Relaxed structures: SrMoO4

In SrMoO4, a fraction x of the Mo atoms was replaced by W. Every composition used one cell of 12 atoms with 2 of these sites, and the atoms and the lattice relaxed.

Sr2MoWO8 (I-4), relaxed in PBEsol (VASP):
{"group": "I-4", "cell": {"a": 5.405, "c": 11.873}, "sites": [["Mo", "2d", 0, 0.5, 0.75], ["O", "8g", 0.1424, 0.2383, 0.4166], ["O", "8g", 0.1424, 0.7341, 0.8329], ["Sr", "2a", 0, 0, 0], ["Sr", "2c", 0, 0.5, 0.25], ["W", "2b", 0, 0, 0.5]]}

Sr2MoWO8 (I-4), relaxed in LDA (SIESTA):
{"group": "I-4", "cell": {"a": 5.339, "c": 11.694}, "sites": [["Mo", "2d", 0, 0.5, 0.75], ["O", "8g", 0.1472, 0.2377, 0.4154], ["O", "8g", 0.1475, 0.7352, 0.8344], ["Sr", "2a", 0, 0, 0], ["Sr", "2c", 0, 0.5, 0.25], ["W", "2b", 0, 0, 0.5]]}

SrWO4 (I41/a), relaxed in LDA (SIESTA):
{"group": "I4_1/a", "origin": 2, "cell": {"a": 5.35, "c": 11.653}, "sites": [["O", "16f", 0.1494, 0.4854, 0.2101], ["Sr", "4b", 0, 0.25, 0.625], ["W", "4a", 0, 0.25, 0.125]]}
